Computed properties of Nb2RuAg3 (P63/mmc)

This crystal was modelled from Nb2RhAl3 (P63/mmc) by replacing Rh by Ru, then replacing Al by Ag.

Method
We optimised the atoms and lattice with plane-wave PBEsol in our DFT code, keeping the symmetry. For comparison we relaxed it with the hybrid HSE06 (our DFT code) and the machine-learned potential PET-OMat-S.

Computing times, on virtual CPUs of a shared AMD EPYC server
Method | k-points | One run
PBEsol (our DFT code) | 7×7×4 | 33 s on 1 CPU
r2SCAN (our DFT code) | 7×7×4 | 38 s on 1 CPU
mBEEF (VASP) | 7×7×4 | not given
HISS (our DFT code) | 7×7×4 | 57 s on 8 CPUs
HSE06 (our DFT code) | 7×7×4 | 62 s on 8 CPUs
PET-OMat-S | n/a | under 1 s on 1 CPU
One run is the wall time to compute the 12-atom cell from scratch, at fixed geometry with those k-points, plus any analysis of its bands, orbitals and charges, which differs between methods.

A machine-learned potential finds that this structure, once disturbed, distorts and gains at least 301 meV per atom. HSE06 tends to make a metal's bands too wide and its moments too large, so a GGA is often nearer to measurement. The density of states is a broadened average over interpolated bands, and can be 20% or more from the value at the Fermi level itself.

Structure
The crystal is hexagonal (P63/mmc). Its primitive cell in extended XYZ format, in Å:
12
Lattice="5.0831 0 0 -2.5415 4.4021 0 0 0 8.9877" pbc="T T T"
Ag 2.542 2.924 2.247
Ag 0 1.478 6.741
Ag -1.262 3.663 6.741
Ag 3.803 0.739 2.247
Ag 1.28 0.739 2.247
Ag 1.262 3.663 6.741
Nb 0 2.935 0.382
Nb 2.542 1.467 8.605
Nb 2.542 1.467 4.876
Nb 0 2.935 4.112
Ru 0 0 0
Ru 0 0 4.494

Stability
At 0 K, PBEsol finds it unstable, with imaginary vibration at the zone centre (down to 81i cm⁻¹). In PBEsol it is unstable against its elements.

Properties
Property | Method and value
Formation energy (eV/atom) | PBEsol gives 0.482, HSE06 gives 0.581, PET-OMat-S gives 0.503
Volume per atom (Å³) | PBEsol gives 16.76, HSE06 gives 17.13, PET-OMat-S gives 17.46
Bulk modulus (GPa) | PBEsol gives 173, HSE06 gives 161, PET-OMat-S gives 144
Density of states within 0.4 eV of E_F (states/eV per atom) | PBEsol gives 1.05, HSE06 gives 0.74
Shear modulus (GPa) | PBEsol gives 47, HSE06 gives 27, PET-OMat-S gives 40

It has no band gap in PBEsol, and the states at the Fermi level are mainly Nb d and Ru d. It has none in HISS or HSE06 either.